Relaxed structures: NbSe2

One point defect at a time was put into NbSe2: Se vacancy; Nb vacancy. The perfect cell has 24 atoms. Its lattice was held, and the atoms relaxed.

A neutral Se vacancy in NbSe2 (P63/mmc), 24-atom cell, relaxed in rev-vdW-DF2 (VASP):
{"group": "P3m1", "cell": {"a": 6.908, "c": 12.448}, "sites": [["Nb", "1b", "1/3", "2/3", 0.2527], ["Nb", "1b", "1/3", "2/3", 0.7499], ["Nb", "3d", 0.3248, 0.1624, 0.7506], ["Nb", "3d", 0.3722, 0.1861, 0.2533], ["Se", "1a", 0, 0, 0.3506], ["Se", "1c", "2/3", "1/3", 0.6195], ["Se", "1c", "2/3", "1/3", 0.8819], ["Se", "3d", 0.0004, 0.5002, 0.3926], ["Se", "3d", 0.003, 0.5015, 0.1132], ["Se", "3d", 0.1669, 0.3339, 0.6144], ["Se", "3d", 0.1671, 0.3342, 0.8861]]}

A neutral Nb vacancy in NbSe2 (P63/mmc), 24-atom cell, relaxed in r2SCAN+D3(BJ) (VASP):
{"group": "P-6m2", "cell": {"a": 6.919, "c": 12.545}, "sites": [["Nb", "1e", "2/3", "1/3", 0], ["Nb", "3j", 0.1737, 0.3475, 0], ["Nb", "3k", 0.1743, 0.3485, 0.5], ["Se", "2g", 0, 0, 0.3718], ["Se", "2h", "1/3", "2/3", 0.1376], ["Se", "6n", 0.006, 0.503, 0.3679], ["Se", "6n", 0.3312, 0.1656, 0.1303]]}

A neutral Nb vacancy in NbSe2 (P63/mmc), 24-atom cell, relaxed in rev-vdW-DF2 (VASP):
{"group": "P-6m2", "cell": {"a": 6.908, "c": 12.448}, "sites": [["Nb", "1e", "2/3", "1/3", 0], ["Nb", "3j", 0.1724, 0.3449, 0], ["Nb", "3k", 0.1735, 0.3469, 0.5], ["Se", "2g", 0, 0, 0.369], ["Se", "2h", "1/3", "2/3", 0.1402], ["Se", "6n", 0.0028, 0.5014, 0.3659], ["Se", "6n", 0.3313, 0.1657, 0.1331]]}
